BaAu2SiSe4 (I222)

The starting structure is a calculated one, made by putting other elements into a structure from the Materials Project or the Crystallography Open Database and relaxing it with the learned potential PET-OMat.

Structure relaxed by HSE06 in our DFT code. Also run on that structure: r2SCAN+rVV10 (our DFT code). Relaxed separately: r2SCAN (our DFT code) and the machine-learned potential PET-OMAD-S.

Computing times, on virtual CPUs of a shared AMD EPYC server
Method | k-points | One run
HSE06 (our DFT code) | 5×5×5 | 1.7 min on 4 CPUs
r2SCAN (our DFT code) | 5×5×5 | 1.8 min on 1 CPU
r2SCAN+rVV10 (our DFT code) | 5×5×5 | 2.1 min on 2 CPUs
r2SCAN-L (VASP) | 5×5×5 | not given
TM (VASP) | 5×5×5 | not given
PET-OMAD-S | n/a | under 1 s on 1 CPU
One run is the wall time to compute the 8-atom cell from scratch, at fixed geometry with those k-points, plus any analysis of its bands, orbitals and charges, which differs between methods.

Band gap (eV): HSE06 gives 1.65, r2SCAN gives 1.14, r2SCAN+rVV10 gives 1.17
Formation energy (eV/atom): HSE06 gives −0.862, r2SCAN gives −0.870, PET-OMAD-S gives −0.707
Volume per atom (Å³): HSE06 gives 28.15, r2SCAN gives 27.85, PET-OMAD-S gives 26.35
Bulk modulus (GPa): PET-OMAD-S gives 33
Harmonic-mean electron mass (m_e): r2SCAN gives 0.276
Harmonic-mean hole mass (m_e): r2SCAN gives 0.47
Shear modulus (GPa): PET-OMAD-S gives 7
Debye temperature from elasticity (K): PET-OMAD-S gives 117

In HSE06 the gap is indirect. PBEsol in our DFT code disagrees on the band gap, giving 0.49 eV.

At 0 K, PBEsol in our DFT code finds no imaginary vibration at the zone centre.

data_BaAu2SiSe4
_symmetry_space_group_name_H-M 'I222'
_symmetry_Int_Tables_number 23
_cell_length_a 6.602
_cell_length_b 8.189
_cell_length_c 8.33
_cell_angle_alpha 90
_cell_angle_beta 90
_cell_angle_gamma 90
loop_
_atom_site_label
_atom_site_fract_x
_atom_site_fract_y
_atom_site_fract_z
Si1 0 0 0.5
Se1 0.3077 0.3336 0.1611
Ba1 0 0 0
Au1 0 0.5 0.1772

Ba has 8 Se at 3.38 to 3.66 Å; Si has 4 Se at 2.30 Å.